Relaxed structures: Ca9Sn3O2

One point defect at a time was put into Ca9Sn3O2: O vacancy; Ca vacancy (14-fold site); Sn vacancy (site 2 of 2). The perfect cell has 28 atoms. Its lattice was held, and the atoms relaxed.

Ca9Sn3O2 (P-3m1), relaxed in r2SCAN:
{"group": "P-3m1", "cell": {"a": 6.902, "c": 8.456}, "sites": [["Ca", "3e", 0, 0.5, 0], ["Ca", "6i", 0.1707, 0.3413, 0.6725], ["O", "2d", "1/3", "2/3", 0.8364], ["Sn", "1a", 0, 0, 0], ["Sn", "2d", "1/3", "2/3", 0.3329]]}

Ca9Sn3O2 (P-3m1), relaxed in PBEsol:
{"group": "P-3m1", "cell": {"a": 6.84, "c": 8.38}, "sites": [["Ca", "3e", 0, 0.5, 0], ["Ca", "6i", 0.1706, 0.3411, 0.3276], ["O", "2d", "1/3", "2/3", 0.1638], ["Sn", "1a", 0, 0, 0], ["Sn", "2d", "1/3", "2/3", 0.667]]}

A neutral O vacancy in Ca9Sn3O2 (P-3m1), 28-atom cell, relaxed in r2SCAN:
27
Lattice="6.9023 0 0 -3.4512 5.9776 0 0 0 16.9112" pbc="T T T"
Ca 0 1.992 2.831
Sn 3.451 1.993 2.831
Ca -1.726 4.982 2.831
Ca 1.726 4.982 2.831
Ca 1.769 1.021 5.717
Ca 5.133 1.021 5.717
Ca 3.451 3.935 5.717
Sn 0 3.985 5.669
O 3.451 1.993 7.09
Sn 0 0 8.465
Ca -1.725 2.989 8.466
Ca 1.725 2.989 8.466
Ca 0 5.977 8.466
O 0 3.985 9.84
Ca 0 2.041 11.217
Ca -1.684 4.957 11.217
Ca 1.684 4.957 11.217
Sn 3.451 1.993 11.261
Ca 1.762 1.017 14.103
Ca 5.141 1.017 14.103
Ca 3.451 3.943 14.103
Sn 0 3.985 14.075
O 3.451 1.993 15.485
Sn 0 0 16.894
Ca 3.451 0.045 16.86
Ca 1.765 2.966 16.86
Ca 5.138 2.966 16.86

A neutral O vacancy in Ca9Sn3O2 (P-3m1), 28-atom cell, relaxed in PBEsol:
27
Lattice="6.8401 0 0 -3.42 5.9237 0 0 0 16.7594" pbc="T T T"
Ca 0 1.974 2.805
Sn 3.42 1.975 2.804
Ca -1.71 4.937 2.805
Ca 1.71 4.937 2.805
Sn 0 3.949 5.615
Ca 1.754 1.012 5.664
Ca 5.086 1.012 5.664
Ca 3.42 3.899 5.664
O 3.42 1.975 7.024
Sn 0 0 8.384
Ca -1.709 2.962 8.391
Ca 1.709 2.962 8.391
Ca 0 5.923 8.391
O 0 3.949 9.754
Ca 0 2.021 11.118
Ca -1.67 4.913 11.118
Ca 1.67 4.913 11.118
Sn 3.42 1.975 11.162
Ca 1.745 1.007 13.975
Ca 5.095 1.007 13.975
Sn 0 3.949 13.955
Ca 3.42 3.909 13.975
O 3.42 1.975 15.348
Sn 0 0 16.743
Ca 3.42 0.045 16.71
Ca 1.749 2.939 16.71
Ca 5.091 2.939 16.71

A neutral Ca vacancy (14-fold site) in Ca9Sn3O2 (P-3m1), 28-atom cell, spin-polarized, relaxed in r2SCAN:
{"group": "C2/m", "cell": {"a": 11.955, "b": 6.902, "c": 16.911, "beta": 90.0}, "sites": [["Ca", "2d", 0, 0.5, 0.5], ["Ca", "4e", 0.25, 0.25, 0], ["Ca", "4f", 0.25, 0.25, 0.5], ["Ca", "4i", 0.1701, 0, 0.6663], ["Ca", "4i", 0.1821, 0, 0.1688], ["Ca", "8j", 0.0695, 0.2685, 0.8555], ["Ca", "8j", 0.0873, 0.2625, 0.3369], ["O", "4i", 0.1678, 0.5, 0.4182], ["O", "4i", 0.1776, 0.5, 0.9139], ["Sn", "2a", 0, 0, 0], ["Sn", "2c", 0, 0, 0.5], ["Sn", "4i", 0.1632, 0.5, 0.6654], ["Sn", "4i", 0.1786, 0.5, 0.1745]]}

A neutral Ca vacancy (14-fold site) in Ca9Sn3O2 (P-3m1), 28-atom cell, spin-polarized, relaxed in PBEsol:
{"group": "C2/m", "cell": {"a": 11.847, "b": 6.84, "c": 16.759, "beta": 90.0}, "sites": [["Ca", "2d", 0, 0.5, 0.5], ["Ca", "4e", 0.25, 0.25, 0], ["Ca", "4f", 0.25, 0.25, 0.5], ["Ca", "4i", 0.1693, 0, 0.6664], ["Ca", "4i", 0.1797, 0, 0.1683], ["Ca", "8j", 0.0712, 0.2674, 0.8535], ["Ca", "8j", 0.0871, 0.2615, 0.3365], ["O", "4i", 0.1678, 0.5, 0.4181], ["O", "4i", 0.178, 0.5, 0.9136], ["Sn", "2a", 0, 0, 0], ["Sn", "2c", 0, 0, 0.5], ["Sn", "4i", 0.1636, 0.5, 0.6658], ["Sn", "4i", 0.1793, 0.5, 0.1737]]}

A neutral Sn vacancy (site 2 of 2) in Ca9Sn3O2 (P-3m1), 28-atom cell, spin-polarized, relaxed in r2SCAN:
27
Lattice="6.9023 0 0 -3.4512 5.9776 0 0 0 16.9112" pbc="T T T"
O -0.008 3.983 1.339
Ca -0.236 2.018 2.688
Ca 1.809 4.767 2.688
Ca -1.595 5.163 2.688
Sn 3.444 1.99 2.816
Ca 4.734 0.425 5.7
Ca 1.443 1.655 5.7
Ca 4.154 3.89 5.699
O 3.444 1.99 7.077
Ca 3.209 0.028 8.532
Ca 5.261 2.768 8.531
Ca 1.861 3.175 8.531
Sn 3.444 5.975 8.461
O -0.008 3.983 9.901
Ca 0.124 2.041 11.254
Sn 3.444 1.99 11.3
Ca -1.755 4.839 11.254
Ca 1.608 5.068 11.254
Ca 1.809 0.933 14.137
Ca 5.177 1.104 14.137
Ca 3.345 3.935 14.137
Sn -0.008 3.983 14.101
O 3.444 1.99 15.516
Ca 1.658 2.888 16.878
Ca 5.114 3.087 16.878
Ca 0.107 5.973 16.879
Sn 3.444 5.975 16.892

A neutral Sn vacancy (site 2 of 2) in Ca9Sn3O2 (P-3m1), 28-atom cell, spin-polarized, relaxed in PBEsol:
27
Lattice="6.8401 0 0 -3.42 5.9237 0 0 0 16.7594" pbc="T T T"
O -0.008 3.948 1.33
Ca -0.222 1.998 2.665
Ca 1.789 4.737 2.664
Ca -1.589 5.109 2.664
Sn 3.412 1.973 2.814
Ca 4.714 0.444 5.649
Ca 1.439 1.606 5.65
Ca 4.084 3.863 5.648
O 3.413 1.972 7.002
Sn 3.413 5.921 8.365
Ca 3.19 0.028 8.46
Ca 5.208 2.751 8.46
Ca 1.841 3.137 8.46
O -0.007 3.946 9.801
Ca 0.115 2.021 11.157
Sn 3.413 1.972 11.191
Ca -1.737 4.803 11.157
Ca 1.599 5.016 11.158
Ca 1.788 0.929 14.008
Ca 5.129 1.088 14.009
Sn -0.008 3.947 13.97
Ca 3.321 3.902 14.009
O 3.412 1.973 15.377
Ca 1.647 2.87 16.726
Ca 5.072 3.053 16.726
Ca 0.098 5.919 16.725
Sn 3.412 5.922 16.746
